Relaxed structures: ZrNbN2

One point defect at a time was put into ZrNbN2: Zr vacancy; Nb-on-Zr antisite; Zr-on-Nb antisite. The perfect cell has 36 atoms. Its lattice was held, and the atoms relaxed.

ZrNbN2 (P3m1), relaxed in PBEsol (VASP):
{"group": "P3m1", "cell": {"a": 3.042, "c": 5.515}, "sites": [["N", "1b", "1/3", "2/3", 0.2393], ["N", "1b", "1/3", "2/3", 0.7607], ["Nb", "1a", 0, 0, 0.9999], ["Zr", "1c", "2/3", "1/3", 0.5]]}

A neutral Zr vacancy in ZrNbN2 (P3m1), 36-atom cell, relaxed in PBEsol (VASP):
{"group": "R3m", "cell": {"a": 9.126, "c": 16.546}, "sites": [["N", "9b", 0.104, 0.552, 0.3663], ["N", "9b", 0.1042, 0.5521, 0.1888], ["N", "9b", 0.1077, 0.5538, 0.6975], ["N", "9b", 0.109, 0.5545, 0.8589], ["N", "9b", 0.1096, 0.5548, 0.5248], ["N", "9b", 0.1111, 0.2221, 0.3637], ["Nb", "9b", 0.2197, 0.1099, 0.775], ["Nb", "9b", 0.22, 0.11, 0.446], ["Nb", "9b", 0.2209, 0.1105, 0.1123], ["Zr", "3a", 0, 0, 0.2787], ["Zr", "3a", 0, 0, 0.9445], ["Zr", "18c", 0.0046, 0.3433, 0.2776]]}

A neutral Nb-on-Zr antisite in ZrNbN2 (P3m1), 36-atom cell, relaxed in PBEsol (VASP):
{"group": "R3m", "cell": {"a": 9.126, "c": 16.546}, "sites": [["N", "9b", 0.1091, 0.2181, 0.6974], ["N", "9b", 0.1092, 0.2183, 0.5249], ["N", "9b", 0.1101, 0.5551, 0.5244], ["N", "9b", 0.1105, 0.5553, 0.0315], ["N", "9b", 0.1108, 0.5554, 0.6976], ["N", "9b", 0.111, 0.222, 0.1908], ["Nb", "3a", 0, 0, 0.6112], ["Nb", "9b", 0.2218, 0.1109, 0.7782], ["Nb", "9b", 0.2221, 0.4443, 0.7776], ["Nb", "9b", 0.2222, 0.1111, 0.4442], ["Zr", "3a", 0, 0, 0.2781], ["Zr", "3a", 0, 0, 0.9441], ["Zr", "18c", 0.003, 0.3361, 0.2778]]}

A neutral Zr-on-Nb antisite in ZrNbN2 (P3m1), 36-atom cell, relaxed in PBEsol (VASP):
{"group": "R3m", "cell": {"a": 9.126, "c": 16.546}, "sites": [["N", "9b", 0.2196, 0.4392, 0.586], ["N", "9b", 0.2196, 0.4392, 0.7477], ["N", "9b", 0.2213, 0.1106, 0.2534], ["N", "9b", 0.2213, 0.1107, 0.7467], ["N", "9b", 0.2217, 0.1108, 0.5866], ["N", "9b", 0.2217, 0.1109, 0.4129], ["Nb", "3a", 0, 0, 0.3334], ["Nb", "3a", 0, 0, 0.6664], ["Nb", "18c", 0.0022, 0.3339, 0.3333], ["Zr", "3a", 0, 0, 0.0002], ["Zr", "9b", 0.1107, 0.5554, 0.833], ["Zr", "9b", 0.1109, 0.5555, 0.5007], ["Zr", "9b", 0.111, 0.5555, 0.1663]]}
